Relaxed structures: MoB

The amount of Au in MoB was varied, by putting it in place of one Mo atom in cells of 28, 16 and 8 atoms. In each cell the atoms and the lattice relaxed.

MoB (Cmcm), relaxed in r2SCAN+SOC (our DFT code):
{"group": "Cmcm", "cell": {"a": 3.146, "b": 8.496, "c": 3.082}, "sites": [["B", "4c", 0, 0.4403, 0.75], ["Mo", "4c", 0, 0.1444, 0.75]]}

MoB (Cmcm), relaxed in MS0 (VASP):
{"group": "Cmcm", "cell": {"a": 3.149, "b": 8.485, "c": 3.068}, "sites": [["B", "4c", 0, 0.4418, 0.75], ["Mo", "4c", 0, 0.1455, 0.75]]}

Au substituting for Mo in MoB (Cmcm), 7.14% Au, relaxed in r2SCAN (our DFT code):
28
Lattice="-6.3549 0 -3.0832 -4.765 -4.2549 3.0808 -4.765 4.2549 3.0808" pbc="T T T"
Mo -9.532 -1.223 -0.771
Mo -6.369 -1.209 -0.761
B -7.908 0.505 -0.798
B -4.767 0.498 -0.775
Mo -11.137 -3.026 0.733
Mo -3.182 1.23 0.746
Mo -7.926 -3.026 0.803
B -11.155 -0.539 0.773
B -7.907 -0.539 0.764
B -4.754 -0.521 0.765
B -1.6 -0.523 0.766
Mo -6.317 1.209 0.769
Au -9.531 1.312 0.768
B -9.531 3.823 0.768
B -6.354 -3.762 2.31
Mo -12.693 -1.209 2.298
Mo -9.53 -1.223 2.307
Mo -6.354 -1.236 2.31
B -14.295 0.498 2.312
B -11.155 0.505 2.335
B -7.917 0.487 2.314
B -4.791 0.487 2.306
Mo -7.914 3.043 2.323
Mo -4.793 3.043 2.297
B -11.107 -0.523 3.854
B -7.954 -0.521 3.855
Mo -9.526 1.23 3.874
Mo -6.391 1.209 3.851

Au substituting for Mo in MoB (Cmcm), 7.14% Au, relaxed in PBEsol (our DFT code):
28
Lattice="-6.3248 0 -3.0709 -4.7423 -4.2342 3.0683 -4.7423 4.2342 3.0683" pbc="T T T"
Mo -9.485 -1.219 -0.769
Mo -6.338 -1.205 -0.76
B -7.872 0.509 -0.793
B -4.745 0.499 -0.773
Mo -11.083 -3.009 0.73
Mo -3.167 1.225 0.74
Mo -7.888 -3.009 0.8
B -11.102 -0.541 0.769
B -7.87 -0.541 0.761
B -4.731 -0.521 0.762
B -1.591 -0.522 0.764
Mo -6.285 1.205 0.768
Au -9.486 1.301 0.765
B -9.486 3.799 0.765
B -6.324 -3.741 2.301
Mo -12.634 -1.205 2.29
Mo -9.487 -1.219 2.299
Mo -6.324 -1.229 2.301
B -14.227 0.499 2.303
B -11.1 0.509 2.323
B -7.883 0.49 2.303
B -4.764 0.49 2.298
Mo -7.878 3.025 2.311
Mo -4.769 3.025 2.29
B -11.056 -0.522 3.837
B -7.916 -0.521 3.839
Mo -6.362 1.205 3.833
Mo -9.48 1.225 3.861

Au substituting for Mo in MoB (Cmcm), 7.14% Au, relaxed in r2SCAN+SOC (our DFT code):
28
Lattice="-6.3546 0 -3.0825 -4.7648 -4.2543 3.0801 -4.7648 4.2543 3.0801" pbc="T T T"
Mo -9.531 -1.223 -0.77
Mo -6.368 -1.209 -0.762
B -7.908 0.506 -0.797
B -4.767 0.498 -0.776
Mo -11.137 -3.026 0.734
Mo -3.181 1.23 0.745
Mo -7.925 -3.026 0.803
B -11.155 -0.539 0.773
B -7.907 -0.539 0.763
B -4.753 -0.52 0.765
B -1.6 -0.523 0.766
Mo -6.316 1.209 0.769
Au -9.531 1.307 0.768
B -9.531 3.822 0.768
B -6.353 -3.761 2.31
Mo -12.694 -1.209 2.299
Mo -9.53 -1.223 2.307
Mo -6.353 -1.235 2.31
B -14.295 0.498 2.312
B -11.153 0.506 2.334
B -7.918 0.489 2.313
B -4.789 0.489 2.306
Mo -7.915 3.042 2.321
Mo -4.792 3.042 2.298
Mo -6.391 1.209 3.85
B -11.107 -0.523 3.853
B -7.954 -0.52 3.854
Mo -9.526 1.23 3.874

Au substituting for Mo in MoB (Cmcm), 7.14% Au, relaxed in MS0 (VASP):
28
Lattice="-6.3689 0 -3.0638 -4.7751 -4.245 3.0605 -4.7751 4.245 3.0605" pbc="T T T"
Mo -9.551 -1.229 -0.763
Mo -6.383 -1.216 -0.764
B -7.923 0.495 -0.787
B -4.774 0.481 -0.772
Mo -11.164 -3.01 0.728
Mo -3.186 1.235 0.743
Mo -7.94 -3.01 0.798
B -11.179 -0.515 0.767
B -7.924 -0.515 0.758
B -4.761 -0.508 0.761
B -1.607 -0.507 0.763
Mo -6.321 1.212 0.764
Au -9.552 1.303 0.763
B -9.552 3.826 0.763
B -6.367 -3.764 2.295
Mo -12.721 -1.216 2.289
Mo -9.552 -1.229 2.288
Mo -6.367 -1.245 2.295
B -14.329 0.481 2.298
B -11.181 0.495 2.312
B -7.932 0.475 2.291
B -4.802 0.475 2.298
Mo -7.93 3.026 2.302
Mo -4.804 3.026 2.287
B -11.128 -0.507 3.826
B -7.973 -0.508 3.828
Mo -9.548 1.235 3.846
Mo -6.413 1.212 3.825

Au substituting for Mo in MoB (Cmcm), 7.14% Au, relaxed in HSE06 (our DFT code):
28
Lattice="-6.319 0 -3.0753 -4.738 -4.2287 3.0726 -4.738 4.2287 3.0726" pbc="T T T"
Mo -9.48 -1.218 -0.773
Mo -6.334 -1.202 -0.754
B -7.861 0.508 -0.801
B -4.742 0.495 -0.775
Mo -11.073 -3.009 0.728
Mo -3.163 1.226 0.735
Mo -7.881 -3.009 0.805
B -11.094 -0.539 0.772
B -7.86 -0.539 0.761
B -4.725 -0.518 0.762
B -1.59 -0.524 0.763
Mo -6.282 1.201 0.766
Au -9.477 1.303 0.766
B -9.477 3.793 0.766
B -6.318 -3.736 2.304
Mo -12.621 -1.202 2.287
Mo -9.475 -1.218 2.305
Mo -6.318 -1.227 2.304
B -14.213 0.495 2.307
B -11.094 0.508 2.333
B -7.873 0.49 2.31
B -4.763 0.49 2.297
Mo -7.867 3.024 2.321
Mo -4.768 3.024 2.287
B -11.045 -0.524 3.844
B -7.911 -0.518 3.846
Mo -6.354 1.201 3.842
Mo -9.473 1.226 3.872

Au substituting for Mo in MoB (Cmcm), 12.5% Au, relaxed in r2SCAN (our DFT code):
16
Lattice="1.615 -4.249 3.0716 1.615 4.249 3.0716 -6.4488 0 -0.0058" pbc="T T T"
B -1.612 -0.526 0.766
B -4.836 -0.43 0.763
Mo -3.159 -1.202 2.323
Mo -0.035 -1.219 2.295
B -4.867 0.476 2.283
B -1.586 0.485 2.3
Mo -4.898 3.047 2.275
Mo -1.573 3.03 2.309
Mo -1.582 -3.025 3.826
Mo 1.589 -3.025 3.849
B -1.589 -0.554 3.845
B 1.596 -0.554 3.831
Mo 0.004 1.181 3.838
Au -3.221 1.353 3.835
B -1.575 0.476 5.387
B 1.593 0.485 5.375

Au substituting for Mo in MoB (Cmcm), 12.5% Au, relaxed in PBEsol (our DFT code):
16
Lattice="1.6048 -4.2319 3.0592 1.6048 4.2319 3.0592 -6.407 0 -0.0064" pbc="T T T"
B -1.601 -0.52 0.763
B -4.804 -0.428 0.76
Mo -3.147 -1.202 2.303
Mo -0.027 -1.212 2.278
B -4.831 0.485 2.275
B -1.579 0.488 2.291
Mo -4.857 3.03 2.275
Mo -1.571 3.02 2.307
Mo -1.573 -3.007 3.808
Mo 1.581 -3.007 3.836
B -1.575 -0.562 3.825
B 1.583 -0.562 3.819
Mo 0.004 1.181 3.822
Au -3.2 1.321 3.819
B -1.569 0.485 5.363
B 1.586 0.488 5.353

Au substituting for Mo in MoB (Cmcm), 12.5% Au, relaxed in r2SCAN+SOC (our DFT code):
16
Lattice="1.6149 -4.2473 3.0709 1.6149 4.2473 3.0709 -6.4477 0 -0.0061" pbc="T T T"
B -1.611 -0.524 0.766
B -4.835 -0.431 0.763
Mo -3.16 -1.202 2.321
Mo -0.034 -1.218 2.293
B -4.865 0.477 2.282
B -1.586 0.486 2.3
Mo -4.895 3.045 2.275
Mo -1.574 3.029 2.309
Mo -1.582 -3.023 3.825
Mo 1.589 -3.023 3.849
B -1.588 -0.554 3.843
B 1.596 -0.554 3.83
Mo 0.004 1.181 3.837
Au -3.22 1.346 3.834
B -1.575 0.477 5.385
B 1.594 0.486 5.373

Au substituting for Mo in MoB (Cmcm), 12.5% Au, relaxed in MS0 (VASP):
16
Lattice="1.6238 -4.2307 3.0495 1.6238 4.2307 3.0495 -6.4778 0 -0.009" pbc="T T T"
B -1.618 -0.508 0.76
B -4.857 -0.417 0.755
Mo -3.165 -1.207 2.307
Mo -0.043 -1.227 2.277
B -4.891 0.457 2.265
B -1.591 0.477 2.291
Mo -4.926 3.024 2.253
Mo -1.57 3.004 2.292
Mo -1.581 -3.007 3.802
Mo 1.592 -3.007 3.816
B -1.599 -0.528 3.824
B 1.61 -0.528 3.795
Mo 0.005 1.179 3.809
Au -3.233 1.355 3.805
B -1.576 0.457 5.344
B 1.602 0.477 5.327

Au substituting for Mo in MoB (Cmcm), 12.5% Au, relaxed in HSE06 (our DFT code):
16
Lattice="1.6075 -4.2174 3.0652 1.6075 4.2174 3.0652 -6.4219 0 -0.0042" pbc="T T T"
B -1.605 -0.529 0.765
B -4.816 -0.432 0.763
Mo -3.14 -1.192 2.325
Mo -0.038 -1.211 2.298
B -4.85 0.474 2.277
B -1.579 0.483 2.297
Mo -4.884 3.025 2.266
Mo -1.565 3.006 2.298
Mo -1.573 -3.003 3.815
Mo 1.578 -3.003 3.846
B -1.583 -0.55 3.838
B 1.588 -0.55 3.823
Mo 0.003 1.173 3.83
Au -3.208 1.351 3.828
B -1.567 0.474 5.38
B 1.584 0.483 5.364

Au substituting for Mo in MoB (Cmcm), 25% Au, relaxed in r2SCAN (our DFT code):
8
Lattice="3.4228 0.075 -3.0474 -3.4228 -0.075 -3.0474 -1.6135 4.0986 0" pbc="T T T"
Au 0.249 1.403 -5.333
Mo -1.64 2.949 -3.967
B -1.714 0.404 -3.893
B 1.708 0.479 -3.726
Mo -0.056 1.111 -2.286
B -0.029 3.5 -2.286
B -3.332 3.599 -2.286
Mo -1.64 2.949 -0.604

Au substituting for Mo in MoB (Cmcm), 25% Au, relaxed in PBEsol (our DFT code):
8
Lattice="3.3851 0.0726 -3.0343 -3.385 -0.0726 -3.0341 -1.5983 4.0901 0" pbc="T T T"
Au 0.227 1.374 -5.31
B -1.688 0.421 -3.879
Mo -1.626 2.937 -3.939
B 1.697 0.494 -3.707
Mo -0.055 1.12 -2.276
B -0.037 3.493 -2.276
B -3.284 3.585 -2.276
Mo -1.626 2.937 -0.612

Au substituting for Mo in MoB (Cmcm), 25% Au, relaxed in r2SCAN+SOC (our DFT code):
8
Lattice="3.4249 0.0788 -3.0463 -3.425 -0.0788 -3.0463 -1.6098 4.0905 0" pbc="T T T"
Au 0.259 1.399 -5.331
Mo -1.64 2.942 -3.969
B -1.716 0.405 -3.893
B 1.709 0.483 -3.723
Mo -0.056 1.11 -2.285
B -0.028 3.496 -2.285
B -3.326 3.584 -2.285
Mo -1.64 2.942 -0.601

Au substituting for Mo in MoB (Cmcm), 25% Au, relaxed in MS0 (VASP):
8
Lattice="3.4599 0.0789 -3.0074 -3.4599 -0.0789 -3.0074 -1.6255 4.0647 0" pbc="T T T"
Au 0.244 1.383 -5.263
Mo -1.658 2.914 -3.914
B -1.732 0.393 -3.833
B 1.727 0.472 -3.685
Mo -0.047 1.116 -2.256
B -0.018 3.5 -2.256
B -3.36 3.568 -2.256
Mo -1.658 2.914 -0.597

Au substituting for Mo in MoB (Cmcm), 25% Au, relaxed in HSE06 (our DFT code):
8
Lattice="3.3952 0.0744 -3.0355 -3.3952 -0.0744 -3.0355 -1.6009 4.0892 0" pbc="T T T"
Au 0.24 1.389 -5.312
Mo -1.63 2.944 -3.95
B -1.695 0.409 -3.884
B 1.7 0.484 -3.705
Mo -0.057 1.11 -2.277
B -0.03 3.485 -2.277
B -3.302 3.592 -2.277
Mo -1.63 2.944 -0.603
